Relaxed structures: HfNbC2

Films of HfNbC2 with (110) faces were cut to different thicknesses. Each has the bulk's composition, and bare surfaces. Indices refer to the conventional cell of the ordered crystal (P4/mmm). On the cubic axes of the simpler crystal in which Hf and Nb aren't told apart, (110) is of the type {100}. The in-plane lattice was held at the bulk's, and all atoms relaxed.

The (110) surface of HfNbC2 (P4/mmm), 4.6 Å film, relaxed in PBE (VASP):
8
Lattice="4.5526 0 0 0 4.5638 0 0 0 15.284" pbc="T T F"
C 0 0 6.494
Hf 2.276 0 6.53
C 2.276 2.282 6.504
Nb 0 2.282 6.645
Nb 0 0 8.639
C 2.276 0 8.78
C 0 2.282 8.79
Hf 2.276 2.282 8.754

The (110) surface of HfNbC2 (P4/mmm), 6.9 Å film, relaxed in PBE (VASP):
12
Lattice="4.5526 0 0 0 4.5638 0 0 0 17.5679" pbc="T T F"
C 0 0 6.487
C 2.276 2.282 6.486
Hf 2.276 0 6.559
Nb 0 2.282 6.68
Nb 0 0 8.784
C 2.276 0 8.784
C 0 2.282 8.784
Hf 2.276 2.282 8.784
Nb 0 2.282 10.888
Hf 2.276 0 11.009
C 0 0 11.081
C 2.276 2.282 11.082

The (110) surface of HfNbC2 (P4/mmm), 9.1 Å film, relaxed in PBE (VASP):
16
Lattice="4.5526 0 0 0 4.5638 0 0 0 19.8519" pbc="T T F"
C 0 0 6.505
C 2.276 2.282 6.484
Hf 2.276 0 6.552
Nb 0 2.282 6.673
C 2.276 0 8.743
C 0 2.282 8.742
Nb 0 0 8.838
Hf 2.276 2.282 8.815
Hf 2.276 0 11.037
Nb 0 2.282 11.014
C 0 0 11.11
C 2.276 2.282 11.109
Nb 0 0 13.179
C 0 2.282 13.347
Hf 2.276 2.282 13.3
C 2.276 0 13.368
